Relaxed structures from a DFT study of Ir on Si's site in GeSi (F-43m)

They can include metastable forms and reference structures, such as a clean host or a free molecule. Learned potentials proposed many of the starting structures, and made any amorphous part.

A periodic cell (Ge64IrSi63, atomic moments summing to 0.5 μB), relaxed in r2SCAN:
128
Lattice="-11.0936 0 11.0936 0 11.0936 11.0936 -11.0936 11.0936 0" pbc="T T T"
Ge -2.773 2.772 -0.001
Ge -5.545 5.545 0
Ge -8.318 8.318 0
Ge -11.093 11.1 0.019
Ge -5.546 2.771 2.773
Ge -2.767 5.541 2.775
Ge -5.545 8.318 2.776
Ge -8.337 11.102 2.772
Si -4.156 4.155 4.159
Si -6.933 6.931 4.159
Si -9.713 9.702 4.16
Si -12.473 12.468 4.154
Ge -5.548 -0.002 5.548
Ge -8.321 2.771 5.547
Ge -5.545 5.544 5.546
Ge -13.867 8.32 5.548
Ge -8.317 8.316 5.55
Ge -2.773 8.317 5.548
Ge -11.091 11.09 5.548
Ge -5.544 11.087 5.55
Ge -13.862 13.862 5.544
Ge -8.318 13.866 5.548
Ge -11.092 16.635 5.543
Ge -11.093 5.543 5.551
Si -6.933 4.156 6.935
Si -9.707 6.931 6.933
Si -4.159 6.929 6.933
Si -12.478 9.705 6.934
Si -6.934 9.704 6.934
Si -15.25 12.475 6.933
Si -9.704 12.478 6.933
Si -12.477 15.248 6.931
Ge -11.091 2.772 8.324
Ge -13.866 5.545 8.323
Ge -8.315 5.548 8.319
Ge -16.64 8.32 8.322
Ge -11.091 8.318 8.321
Ge -5.545 8.319 8.319
Ge -19.415 11.094 8.326
Ge -13.865 11.091 8.322
Ge -8.319 11.092 8.321
Ge -2.773 11.085 8.32
Ge -16.638 13.865 8.32
Ge -11.091 13.864 8.321
Ge -5.545 13.866 8.321
Ge -13.865 16.636 8.319
Ge -8.318 16.639 8.32
Ge -11.093 19.411 8.322
Si -9.709 4.16 9.707
Si -12.479 6.931 9.708
Si -6.931 6.933 9.707
Si -15.254 9.706 9.71
Si -9.705 9.704 9.707
Si -4.16 9.703 9.709
Si -18.029 12.477 9.713
Si -12.478 12.478 9.708
Si -6.932 12.479 9.706
Si -15.252 15.25 9.708
Si -9.705 15.253 9.707
Si -12.478 18.024 9.708
Ge -11.092 5.544 11.094
Ge -5.543 5.549 11.092
Ge -13.865 8.318 11.095
Ge -8.319 8.319 11.095
Ge -16.641 11.093 11.097
Ge -11.092 11.091 11.095
Ge -5.547 11.093 11.094
Ge -19.421 13.87 11.109
Ge -13.865 13.864 11.095
Ge -8.319 13.866 11.094
Ge -11.092 16.639 11.096
Ge -13.869 19.408 11.093
Si -12.472 4.15 12.473
Si -15.251 6.929 12.479
Si -9.705 6.93 12.481
Si -18.033 9.709 12.477
Si -12.479 9.705 12.482
Si -6.932 9.705 12.48
Ir -20.785 12.469 12.465
Si -15.253 12.479 12.482
Si -9.706 12.479 12.481
Si -4.159 12.478 12.48
Si -18.021 15.255 12.487
Si -12.48 15.253 12.482
Si -6.932 15.253 12.481
Si -15.251 18.024 12.483
Si -9.706 18.027 12.481
Si -12.48 20.794 12.486
Ge -22.161 13.835 13.843
Ge -11.092 8.318 13.867
Ge -5.546 8.318 13.867
Ge -13.866 11.093 13.868
Ge -8.32 11.092 13.868
Ge -16.64 13.866 13.869
Ge -11.093 13.866 13.868
Ge -19.411 16.639 13.868
Ge -13.867 16.638 13.87
Ge -8.321 16.638 13.867
Ge -11.096 19.409 13.87
Ge -13.867 22.183 13.866
Si -20.791 15.244 15.247
Si -12.478 6.93 15.253
Si -15.252 9.704 15.253
Si -9.707 9.706 15.255
Si -18.027 12.484 15.254
Si -12.48 12.479 15.255
Si -6.933 12.479 15.254
Si -15.253 15.251 15.257
Si -9.706 15.252 15.255
Si -18.026 18.026 15.255
Si -12.48 18.023 15.258
Si -15.254 20.799 15.255
Ge -8.32 8.32 16.642
Ge -11.093 11.094 16.642
Ge -13.866 13.867 16.643
Ge -16.641 16.639 16.642
Si -12.477 9.703 18.027
Si -15.251 12.482 18.029
Si -9.706 12.479 18.029
Si -18.025 15.251 18.028
Si -12.479 15.25 18.031
Si -20.797 18.023 18.027
Si -15.253 18.025 18.029
Si -18.029 20.8 18.032
Si -12.479 12.484 20.802
Si -15.252 15.251 20.801
Si -18.025 18.025 20.801
Si -20.796 20.803 20.809

A periodic cell (Ge27IrSi26, atomic moments summing to 0.6 μB), relaxed in r2SCAN:
54
Lattice="-8.3202 0 8.3202 0 8.3202 8.3202 -8.3202 8.3202 0" pbc="T T T"
Ge -5.559 5.559 0.021
Ge -2.78 5.533 2.781
Ge -8.315 5.559 2.781
Ge -8.311 11.053 2.755
Si -4.169 4.153 4.167
Si -6.919 6.942 4.169
Si -9.712 9.655 4.17
Ge -5.556 5.53 5.558
Ge -8.318 8.293 5.568
Ge -2.782 8.297 5.559
Ge -11.1 11.089 5.558
Ge -5.545 11.073 5.567
Ge -8.326 13.854 5.558
Si -6.95 4.132 6.944
Si -9.712 6.915 6.945
Si -4.17 6.92 6.945
Si -12.487 9.653 6.944
Si -6.94 9.697 6.95
Si -9.71 12.472 6.949
Ge -8.355 0.075 8.295
Ge -8.328 5.523 8.326
Ge -11.09 8.294 8.34
Ge -5.558 8.3 8.334
Ge -13.903 11.053 8.342
Ge -8.323 11.082 8.337
Ge -2.791 11.075 8.323
Ge -11.099 13.857 8.333
Si -9.71 4.133 9.701
Si -12.491 6.943 9.733
Si -6.94 6.909 9.718
Ir -15.257 9.65 9.717
Si -9.708 9.696 9.719
Si -4.172 9.696 9.717
Si -12.495 12.449 9.732
Si -6.939 12.482 9.718
Si -9.702 15.268 9.714
Ge -8.325 8.298 11.101
Ge -13.841 8.376 11.144
Ge -11.093 11.073 11.112
Ge -5.558 11.082 11.101
Ge -13.872 13.844 11.108
Ge -11.112 16.616 11.099
Si -9.714 6.92 12.49
Si -12.459 9.694 12.521
Si -6.941 9.695 12.485
Si -15.247 12.448 12.487
Si -9.704 12.481 12.48
Si -12.487 15.232 12.49
Ge -8.334 11.075 13.867
Ge -11.099 13.847 13.877
Ge -13.878 16.614 13.864
Si -9.745 9.701 15.232
Si -12.496 12.483 15.274
Si -15.266 15.265 15.271

A periodic cell (Ge27IrSi26, charge +1), relaxed in HSE06:
54
Lattice="-8.3202 0 8.3202 0 8.3202 8.3202 -8.3202 8.3202 0" pbc="T T T"
Ge -5.535 5.53 0.004
Ge -5.542 2.773 2.778
Ge -0.022 2.809 2.812
Ge -8.314 5.53 2.787
Ge -2.777 5.57 2.792
Si -4.164 4.173 4.156
Si -6.956 6.946 4.157
Si -9.713 9.672 4.183
Ge -5.539 0 5.537
Ge -8.316 2.765 5.549
Ge -5.53 5.569 5.543
Ge -2.766 2.811 5.554
Ge -11.084 5.544 5.555
Ge -0.002 5.566 5.564
Ge -8.309 8.318 5.571
Ge -2.766 8.312 5.554
Ge -5.533 11.083 5.564
Si -6.953 4.18 6.923
Si -9.699 6.932 6.938
Si -4.156 6.949 6.944
Si -12.457 9.673 6.928
Si -6.925 9.714 6.948
Si -9.687 12.491 6.953
Ge -5.507 2.808 8.3
Ge -8.309 5.561 8.328
Ge -2.756 5.566 8.316
Ge -16.617 8.337 8.346
Ge -11.066 8.319 8.328
Ge -5.54 8.324 8.332
Ge -8.307 11.094 8.333
Ge -2.772 11.085 8.323
Si -9.717 4.18 9.681
Si -12.481 6.945 9.678
Si -6.925 6.944 9.715
Si -9.692 9.714 9.714
Si -4.157 9.716 9.714
Ir -15.251 9.783 9.71
Si -6.925 12.485 9.715
Si -12.453 12.497 9.754
Si -9.695 15.261 9.756
Ge -5.539 5.562 11.102
Ge -13.879 8.346 11.078
Ge -8.308 8.324 11.099
Ge -2.785 8.321 11.103
Ge -11.074 11.083 11.108
Si -9.694 6.95 12.485
Si -12.472 9.715 12.487
Si -6.926 9.715 12.483
Si -15.211 12.497 12.507
Si -9.703 12.48 12.496
Si -12.47 15.252 12.493
Si -9.7 9.714 15.26
Si -12.466 12.48 15.256
Si -15.21 15.263 15.267

A periodic cell (Ge27IrSi26, charge -1), relaxed in HSE06:
54
Lattice="-8.3202 0 8.3202 0 8.3202 8.3202 -8.3202 8.3202 0" pbc="T T T"
Ge -5.549 2.795 2.771
Ge -8.293 5.638 2.77
Si -9.668 9.684 4.14
Si -4.145 4.165 4.173
Si -6.861 6.982 4.182
Ge -8.33 2.802 5.531
Ge -2.77 8.291 5.55
Ge -5.546 5.528 5.569
Ge -11.086 5.569 5.554
Ge -8.297 8.314 5.566
Ge -11.083 11.074 5.556
Si -4.157 6.927 6.945
Si -6.921 9.728 6.949
Si -9.702 12.491 6.938
Si -6.913 4.12 6.961
Si -9.687 6.939 6.956
Si -12.502 9.685 6.97
Ge -11.106 2.802 8.31
Ge -8.316 5.513 8.323
Ge -13.873 5.639 8.342
Ge -11.08 8.316 8.345
Ge -5.544 8.315 8.333
Ge -8.302 11.117 8.339
Ge -11.089 13.864 8.344
Ge -13.985 10.979 8.423
Si -9.673 4.118 9.726
Si -6.928 6.914 9.712
Ir -15.224 9.444 9.732
Si -9.693 9.728 9.719
Si -4.158 9.729 9.706
Si -12.507 12.435 9.702
Si -6.924 12.542 9.715
Si -9.679 15.33 9.66
Si -12.472 6.988 9.779
Ge -16.527 10.977 10.982
Ge -11.075 5.531 11.09
Ge -8.308 8.315 11.095
Ge -2.773 8.319 11.086
Ge -11.069 11.119 11.113
Ge -13.857 13.838 11.104
Ge -13.734 8.445 11.247
Si -9.697 6.927 12.482
Si -6.934 9.728 12.48
Si -15.259 12.436 12.457
Si -9.679 12.546 12.461
Si -12.484 15.261 12.473
Si -12.382 9.754 12.58
Ge -5.551 8.318 13.863
Ge -13.847 11.118 13.893
Ge -16.62 13.86 13.866
Si -9.8 9.759 15.158
Si -12.498 12.546 15.282
Si -15.302 15.324 15.267
Ge -8.414 8.524 16.526

A periodic cell (Ge27IrSi26, charge -2, net moment 1 μB), relaxed in HSE06:
54
Lattice="-8.3202 0 8.3202 0 8.3202 8.3202 -8.3202 8.3202 0" pbc="T T T"
Ge -5.546 2.796 2.778
Ge -8.304 5.631 2.774
Ge -11.076 8.328 2.768
Si -9.64 9.721 4.112
Si -4.143 4.173 4.179
Si -6.86 6.968 4.182
Ge -8.299 8.324 5.55
Ge -5.557 0.006 5.562
Ge -8.326 2.81 5.564
Ge -5.547 5.535 5.569
Ge -11.087 5.569 5.556
Ge -11.089 11.059 5.558
Si -4.151 6.942 6.939
Si -6.922 9.737 6.938
Si -9.712 12.493 6.933
Si -6.904 4.149 6.977
Si -9.697 6.961 6.952
Si -12.537 9.718 7.003
Ge -11.077 2.81 8.32
Ge -8.322 5.537 8.323
Ge -13.873 5.629 8.342
Ge -11.098 8.327 8.349
Ge -5.541 8.331 8.331
Ge -8.31 11.117 8.336
Ge -11.096 13.86 8.341
Ge -14.024 11.024 8.47
Si -9.696 15.304 9.649
Si -9.66 4.144 9.744
Si -6.929 6.935 9.716
Ir -15.23 9.458 9.732
Si -9.707 9.739 9.726
Si -4.146 9.738 9.707
Si -12.519 12.464 9.693
Si -6.929 12.535 9.719
Si -12.471 6.973 9.786
Ge -16.48 11.024 10.953
Ge -11.076 5.537 11.093
Ge -8.315 8.33 11.103
Ge -11.099 11.128 11.113
Ge -13.854 13.863 11.112
Ge -13.765 8.393 11.217
Si -9.707 6.941 12.494
Si -12.423 9.734 12.547
Si -6.938 9.739 12.495
Si -15.271 12.468 12.454
Si -9.683 12.53 12.468
Si -12.479 15.283 12.484
Ge -11.089 8.33 13.876
Ge -13.852 11.129 13.872
Ge -16.626 13.86 13.868
Si -9.755 9.734 15.207
Si -12.494 12.532 15.284
Si -15.312 15.298 15.26
Ge -8.387 8.439 16.558

A periodic cell (Ge27IrSi26, charge -3), relaxed in HSE06:
54
Lattice="-8.3202 0 8.3202 0 8.3202 8.3202 -8.3202 8.3202 0" pbc="T T T"
Ge -5.53 2.761 2.788
Ge -2.679 5.482 2.802
Ge -11.024 8.336 2.779
Ge -5.416 7.815 2.916
Si -9.591 9.759 4.109
Si -4.133 4.152 4.185
Si -6.971 6.73 4.232
Ge -8.304 8.283 5.521
Ge -5.518 5.485 5.636
Ge -13.857 8.335 5.613
Ge -11.057 11.07 5.582
Si -4.107 7.062 6.82
Si -9.716 6.937 6.926
Si -6.937 9.716 6.905
Si -9.704 12.556 6.934
Si -6.925 4.122 6.991
Si -12.533 9.761 7.048
Ge -8.316 5.552 8.323
Ge -2.729 5.703 8.275
Ge -11.123 8.284 8.338
Ge -5.528 8.331 8.299
Ge -8.347 11.084 8.297
Ge -5.542 13.78 8.254
Ge -13.951 11.177 8.534
Ge -16.37 8.537 8.578
Si -9.643 4.116 9.714
Si -12.41 6.734 9.677
Si -6.932 6.97 9.711
Si -9.739 9.716 9.707
Si -4.126 9.713 9.707
Si -6.938 12.449 9.703
Si -12.426 12.649 9.651
Si -9.595 15.329 9.678
Ir -14.836 9.676 10.111
Ge -11.191 11.112 11.025
Ge -16.417 11.166 11.01
Ge -5.515 5.613 11.123
Ge -8.342 8.333 11.116
Ge -8.389 13.778 11.096
Si -13.131 9.967 11.838
Si -9.823 7.066 12.536
Si -6.931 9.714 12.514
Si -9.753 12.374 12.498
Si -15.309 12.649 12.53
Si -12.446 15.313 12.511
Ge -11.295 8.656 13.67
Ge -13.941 11.117 13.775
Ge -8.365 5.703 13.907
Ge -11.098 13.832 13.861
Ge -8.347 11.025 13.957
Si -12.46 12.375 15.208
Si -9.646 9.485 15.311
Si -15.278 15.324 15.359
Ge -11.002 11.024 16.611

A periodic cell (Ge27IrSi26, charge -1, net moment 2 μB), relaxed in HSE06:
54
Lattice="-8.3202 0 8.3202 0 8.3202 8.3202 -8.3202 8.3202 0" pbc="T T T"
Ge -8.318 5.546 2.776
Ge -2.776 5.547 2.771
Ge -11.077 8.314 2.764
Si -9.662 9.709 4.12
Si -4.157 4.165 4.16
Si -6.911 6.931 4.153
Ge -5.545 5.546 5.541
Ge -8.308 8.311 5.534
Ge -11.093 11.076 5.544
Ge -8.32 13.864 5.549
Ge -8.322 2.766 5.564
Si -6.937 4.178 6.932
Si -4.152 6.939 6.924
Si -9.71 6.95 6.927
Si -6.929 9.713 6.925
Si -9.708 12.48 6.93
Si -12.519 9.708 6.973
Ge -8.314 0.005 8.313
Ge -11.07 2.765 8.313
Ge -13.862 5.546 8.318
Ge -8.325 5.56 8.312
Ge -11.104 8.312 8.329
Ge -5.539 8.321 8.316
Ge -8.318 11.088 8.32
Ge -11.088 13.865 8.318
Ge -5.611 2.817 8.382
Si -9.701 4.176 9.7
Si -12.487 6.933 9.725
Si -6.93 6.942 9.707
Ir -15.258 9.684 9.701
Si -9.713 9.712 9.709
Si -4.148 9.713 9.703
Si -12.479 12.496 9.717
Si -6.931 12.484 9.706
Si -9.698 15.249 9.69
Ge -8.248 2.818 11.033
Ge -13.874 8.333 11.091
Ge -8.321 8.32 11.097
Ge -11.107 11.085 11.102
Ge -5.543 11.088 11.093
Ge -13.854 13.883 11.104
Si -9.713 6.939 12.486
Si -12.485 9.677 12.474
Si -6.933 9.713 12.488
Si -15.241 12.499 12.483
Si -9.702 12.474 12.48
Si -12.468 15.271 12.488
Ge -11.093 8.332 13.865
Ge -13.856 11.085 13.852
Ge -11.089 13.86 13.868
Ge -13.873 16.632 13.878
Si -9.699 9.678 15.256
Si -12.476 12.474 15.256
Si -15.267 15.246 15.254

A periodic cell (Ge27IrSi26, charge +1), relaxed in DD-RSH-CAM:
54
Lattice="-8.3202 0 8.3202 0 8.3202 8.3202 -8.3202 8.3202 0" pbc="T T T"
Ge -5.542 2.773 2.777
Ge -0.02 2.804 2.811
Ge -8.314 5.53 2.788
Si -4.165 4.174 4.155
Si -6.954 6.949 4.152
Si -9.713 9.672 4.183
Ge -5.531 5.57 5.542
Ge -8.316 2.764 5.551
Ge -2.766 2.812 5.554
Ge -11.085 5.544 5.555
Ge -0.001 5.567 5.566
Ge -8.309 8.317 5.571
Ge -2.766 8.313 5.554
Ge -5.532 11.082 5.562
Si -6.95 4.178 6.924
Si -9.698 6.931 6.939
Si -4.156 6.949 6.944
Si -12.457 9.673 6.928
Si -6.924 9.714 6.947
Si -9.686 12.491 6.953
Ge -5.508 2.804 8.301
Ge -8.308 5.559 8.329
Ge -2.754 5.567 8.317
Ge -11.066 8.318 8.329
Ge -5.54 8.324 8.331
Ge -8.307 11.094 8.333
Ge -2.77 11.084 8.322
Ge -5.535 13.85 8.323
Ge -16.607 8.343 8.355
Si -9.716 4.178 9.684
Si -12.485 6.948 9.679
Si -6.925 6.944 9.715
Si -9.692 9.714 9.715
Si -4.156 9.716 9.713
Ir -15.252 9.792 9.709
Si -6.925 12.486 9.715
Si -12.454 12.495 9.752
Si -9.691 15.264 9.754
Ge -11.098 5.571 11.111
Ge -5.54 5.561 11.102
Ge -8.308 8.324 11.099
Ge -2.785 8.32 11.102
Ge -13.89 8.354 11.068
Ge -11.076 11.081 11.109
Si -9.694 6.949 12.485
Si -12.477 9.709 12.482
Si -6.927 9.716 12.484
Si -15.213 12.495 12.506
Si -9.703 12.479 12.496
Si -12.47 15.252 12.492
Ge -5.54 8.32 13.857
Si -9.696 9.709 15.265
Si -12.465 12.479 15.255
Si -15.211 15.265 15.271

A periodic cell (Ge27IrSi26, charge -1), relaxed in DD-RSH-CAM:
54
Lattice="-8.3202 0 8.3202 0 8.3202 8.3202 -8.3202 8.3202 0" pbc="T T T"
Ge -5.549 2.796 2.771
Ge -8.292 5.643 2.769
Si -9.665 9.685 4.138
Si -4.145 4.167 4.173
Si -6.855 6.985 4.179
Ge -8.329 2.803 5.531
Ge -2.771 8.287 5.549
Ge -5.548 5.526 5.57
Ge -11.086 5.568 5.554
Ge -8.296 8.313 5.564
Ge -11.083 11.074 5.556
Si -4.158 6.925 6.946
Si -6.921 9.728 6.949
Si -9.703 12.492 6.938
Si -6.911 4.115 6.966
Si -9.687 6.939 6.956
Si -12.503 9.686 6.972
Ge -8.413 0.215 8.207
Ge -11.106 2.803 8.311
Ge -8.316 5.51 8.323
Ge -13.875 5.644 8.344
Ge -11.081 8.314 8.346
Ge -5.545 8.314 8.334
Ge -8.301 11.117 8.34
Ge -11.089 13.864 8.346
Ge -13.992 10.968 8.431
Si -9.668 4.113 9.729
Si -6.928 6.912 9.712
Ir -15.225 9.437 9.732
Si -9.694 9.729 9.719
Si -4.158 9.73 9.706
Si -12.51 12.431 9.699
Si -6.925 12.543 9.715
Si -9.675 15.334 9.655
Si -12.475 6.992 9.784
Ge -16.52 10.966 10.975
Ge -11.075 5.53 11.088
Ge -8.308 8.314 11.094
Ge -2.772 8.319 11.085
Ge -11.069 11.12 11.113
Ge -13.857 13.836 11.104
Ge -13.735 8.455 11.246
Si -9.696 6.925 12.48
Si -6.934 9.729 12.48
Si -15.262 12.432 12.454
Si -9.677 12.549 12.459
Si -12.485 15.261 12.473
Si -12.379 9.757 12.583
Ge -5.552 8.317 13.864
Ge -13.848 11.12 13.894
Ge -16.618 13.859 13.865
Si -9.804 9.762 15.154
Si -12.501 12.548 15.284
Si -15.307 15.328 15.271

A periodic cell (Ge27IrSi26, charge -2, net moment 1 μB), relaxed in DD-RSH-CAM:
54
Lattice="-8.3202 0 8.3202 0 8.3202 8.3202 -8.3202 8.3202 0" pbc="T T T"
Ge -5.546 2.797 2.777
Ge -8.303 5.636 2.773
Ge -11.075 8.327 2.766
Si -9.639 9.721 4.111
Si -4.144 4.175 4.179
Si -6.856 6.971 4.181
Ge -8.298 8.323 5.549
Ge -5.559 0.006 5.563
Ge -8.325 2.811 5.565
Ge -5.549 5.534 5.57
Ge -11.087 5.567 5.556
Ge -11.089 11.059 5.557
Si -4.151 6.941 6.939
Si -6.921 9.738 6.939
Si -9.712 12.494 6.934
Si -6.902 4.144 6.982
Si -9.697 6.961 6.953
Si -12.537 9.718 7.004
Ge -11.076 2.811 8.321
Ge -8.322 5.535 8.323
Ge -13.874 5.633 8.343
Ge -5.54 8.329 8.33
Ge -8.309 11.118 8.337
Ge -11.097 13.858 8.342
Ge -11.099 8.326 8.351
Ge -14.029 11.012 8.475
Si -9.694 15.308 9.645
Si -9.655 4.139 9.746
Si -6.929 6.935 9.716
Ir -15.23 9.452 9.733
Si -9.707 9.739 9.726
Si -4.146 9.739 9.707
Si -12.525 12.46 9.69
Si -6.929 12.537 9.719
Si -12.473 6.976 9.79
Ge -16.475 11.012 10.947
Ge -11.075 5.535 11.091
Ge -8.316 8.329 11.104
Ge -11.099 11.13 11.111
Ge -13.854 13.861 11.112
Ge -13.765 8.403 11.217
Si -15.273 12.464 12.449
Si -9.707 6.94 12.493
Si -12.42 9.739 12.549
Si -6.939 9.74 12.495
Si -9.681 12.531 12.466
Si -12.479 15.283 12.484
Ge -11.09 8.329 13.876
Ge -13.853 11.13 13.872
Ge -16.625 13.858 13.868
Si -9.758 9.738 15.204
Si -12.496 12.534 15.286
Si -15.317 15.302 15.262
Ge -8.386 8.45 16.558

A periodic cell (Ge27IrSi26, charge -3), relaxed in DD-RSH-CAM:
54
Lattice="-8.3202 0 8.3202 0 8.3202 8.3202 -8.3202 8.3202 0" pbc="T T T"
Ge -5.529 2.76 2.789
Ge -11.022 8.337 2.777
Ge -5.415 7.81 2.917
Si -9.589 9.762 4.107
Si -4.133 4.155 4.185
Si -6.974 6.724 4.233
Ge -8.303 8.283 5.519
Ge -5.517 5.484 5.641
Ge -13.86 8.336 5.615
Ge -11.057 11.07 5.583
Si -4.103 7.073 6.808
Si -9.717 6.937 6.926
Si -6.936 9.715 6.907
Si -9.704 12.558 6.934
Si -6.926 4.115 6.993
Si -12.535 9.764 7.05
Ge -5.545 13.779 8.248
Ge -8.316 5.55 8.323
Ge -2.729 5.712 8.269
Ge -11.124 8.284 8.339
Ge -5.525 8.328 8.298
Ge -8.348 11.084 8.296
Ge -13.953 11.172 8.542
Ge -16.36 8.551 8.587
Si -12.423 12.651 9.648
Si -9.64 4.109 9.713
Si -12.409 6.728 9.674
Si -6.932 6.969 9.711
Si -9.737 9.715 9.708
Si -4.125 9.715 9.704
Si -6.938 12.449 9.702
Si -9.59 15.337 9.671
Ir -14.829 9.677 10.116
Ge -11.191 11.11 11.026
Ge -16.409 11.161 11.008
Ge -10.994 5.482 11.123
Ge -5.514 5.61 11.123
Ge -8.343 8.33 11.119
Ge -8.396 13.777 11.093
Si -13.132 9.97 11.837
Si -9.835 7.077 12.54
Si -6.933 9.716 12.515
Si -9.751 12.369 12.502
Si -15.312 12.651 12.533
Si -12.445 15.315 12.512
Ge -11.31 8.679 13.656
Ge -13.94 11.115 13.776
Ge -8.371 5.711 13.906
Ge -11.098 13.831 13.861
Ge -8.354 11.016 13.966
Si -12.457 12.371 15.211
Si -9.648 9.461 15.308
Si -15.285 15.331 15.363
Ge -10.993 11.014 16.605

A periodic cell (Ge27IrSi26, charge -1), relaxed in DD-RSH-CAM:
54
Lattice="-8.3202 0 8.3202 0 8.3202 8.3202 -8.3202 8.3202 0" pbc="T T T"
Ge -8.32 5.547 2.777
Ge -2.78 5.547 2.772
Ge -11.076 8.316 2.764
Si -9.661 9.712 4.118
Si -4.155 4.162 4.162
Si -6.911 6.932 4.151
Ge -5.545 5.547 5.538
Ge -8.309 8.313 5.533
Ge -11.092 11.072 5.545
Ge -8.32 2.767 5.568
Ge -13.874 8.314 5.559
Ge -8.321 13.863 5.55
Si -6.933 4.176 6.937
Si -9.71 6.948 6.927
Si -4.15 6.937 6.922
Si -6.929 9.713 6.924
Si -9.709 12.479 6.929
Si -12.521 9.711 6.974
Ge -11.067 2.765 8.316
Ge -13.86 5.547 8.316
Ge -8.324 5.56 8.313
Ge -16.625 8.336 8.322
Ge -11.105 8.315 8.327
Ge -5.538 8.32 8.314
Ge -8.318 11.09 8.319
Ge -11.087 13.864 8.317
Ge -5.618 2.807 8.389
Si -9.696 4.174 9.703
Si -12.488 6.935 9.725
Si -6.929 6.942 9.707
Ir -15.258 9.678 9.701
Si -9.713 9.713 9.708
Si -4.148 9.713 9.704
Si -12.483 12.493 9.717
Si -6.932 12.486 9.705
Si -9.698 15.249 9.689
Ge -8.241 2.808 11.026
Ge -13.884 8.344 11.08
Ge -8.323 8.32 11.098
Ge -11.11 11.084 11.101
Ge -5.545 11.091 11.092
Ge -13.854 13.884 11.104
Si -9.714 6.937 12.488
Si -12.489 9.675 12.471
Si -6.933 9.713 12.488
Si -15.241 12.496 12.478
Si -9.702 12.47 12.481
Si -12.468 15.272 12.488
Ge -13.857 11.086 13.848
Ge -11.092 8.337 13.864
Ge -11.09 13.86 13.867
Si -9.694 9.677 15.26
Si -12.475 12.47 15.256
Si -15.269 15.246 15.256

A periodic cell (Ge27IrSi26, net moment 1 μB), relaxed in HSE06:
54
Lattice="-8.3202 0 8.3202 0 8.3202 8.3202 -8.3202 8.3202 0" pbc="T T T"
Ge -5.56 5.557 0.022
Ge -2.78 5.531 2.781
Ge -8.313 5.557 2.779
Ge -8.308 11.051 2.752
Si -4.168 4.153 4.168
Si -6.92 6.941 4.17
Si -9.708 9.65 4.168
Ge -5.555 5.527 5.559
Ge -8.317 8.291 5.569
Ge -2.78 8.293 5.557
Ge -11.099 11.085 5.558
Ge -5.546 11.073 5.568
Ge -8.325 13.852 5.558
Si -6.952 4.136 6.945
Si -9.715 6.917 6.945
Si -4.171 6.92 6.946
Si -12.491 9.651 6.947
Si -9.711 12.473 6.947
Si -6.941 9.698 6.95
Ge -8.361 0.077 8.289
Ge -8.329 5.525 8.326
Ge -11.091 8.294 8.342
Ge -5.557 8.3 8.335
Ge -13.908 11.053 8.344
Ge -8.324 11.082 8.334
Ge -2.79 11.077 8.323
Ge -11.098 13.853 8.333
Si -9.709 4.135 9.702
Si -12.493 6.945 9.734
Si -6.941 6.911 9.717
Ir -15.256 9.642 9.718
Si -9.708 9.698 9.717
Si -4.17 9.698 9.716
Si -12.498 12.451 9.734
Si -6.94 12.479 9.717
Si -9.702 15.271 9.714
Ge -8.324 8.3 11.101
Ge -11.093 11.072 11.11
Ge -5.555 11.081 11.101
Ge -13.872 13.847 11.109
Ge -11.113 16.614 11.099
Ge -13.835 8.372 11.154
Si -9.712 6.92 12.488
Si -12.455 9.697 12.525
Si -6.94 9.697 12.485
Si -15.246 12.45 12.484
Si -9.704 12.483 12.478
Si -12.486 15.233 12.492
Ge -8.333 11.076 13.867
Ge -11.099 13.845 13.878
Ge -13.879 16.613 13.863
Si -9.749 9.704 15.227
Si -12.498 12.485 15.274
Si -15.266 15.268 15.272

A periodic cell (Ge27IrSi26, net moment 1 μB), relaxed in DD-RSH-CAM:
54
Lattice="-8.3202 0 8.3202 0 8.3202 8.3202 -8.3202 8.3202 0" pbc="T T T"
Ge -5.564 5.557 0.016
Ge -8.315 11.05 2.746
Ge -2.787 5.533 2.777
Ge -8.318 5.557 2.776
Si -4.173 4.153 4.163
Si -6.923 6.943 4.163
Si -9.715 9.651 4.163
Ge -5.56 5.529 5.553
Ge -8.322 8.29 5.563
Ge -2.785 8.293 5.553
Ge -11.104 11.088 5.553
Ge -5.551 11.072 5.561
Ge -8.329 13.854 5.555
Si -6.954 4.135 6.941
Si -9.716 6.914 6.942
Si -4.176 6.92 6.941
Si -12.493 9.651 6.943
Si -6.946 9.698 6.944
Si -9.714 12.473 6.943
Ge -8.361 0.081 8.291
Ge -8.332 5.521 8.324
Ge -11.093 8.292 8.336
Ge -5.562 8.301 8.33
Ge -13.912 11.05 8.341
Ge -8.327 11.083 8.33
Ge -2.796 11.076 8.318
Ge -11.101 13.856 8.329
Si -9.717 4.134 9.698
Si -12.499 6.947 9.729
Si -6.945 6.911 9.713
Ir -15.261 9.648 9.715
Si -9.711 9.698 9.712
Si -4.176 9.698 9.713
Si -12.5 12.448 9.729
Si -6.944 12.482 9.713
Si -9.704 15.272 9.711
Ge -8.328 8.3 11.097
Ge -13.843 8.376 11.143
Ge -11.095 11.071 11.107
Ge -5.561 11.082 11.096
Ge -13.878 13.843 11.102
Ge -11.12 16.613 11.095
Si -9.715 6.92 12.483
Si -12.46 9.695 12.518
Si -6.944 9.697 12.482
Si -15.253 12.449 12.479
Si -9.708 12.483 12.476
Si -12.494 15.23 12.486
Ge -8.337 11.075 13.865
Ge -11.103 13.846 13.874
Ge -13.882 16.613 13.86
Si -9.753 9.703 15.225
Si -12.503 12.485 15.267
Si -15.271 15.27 15.27
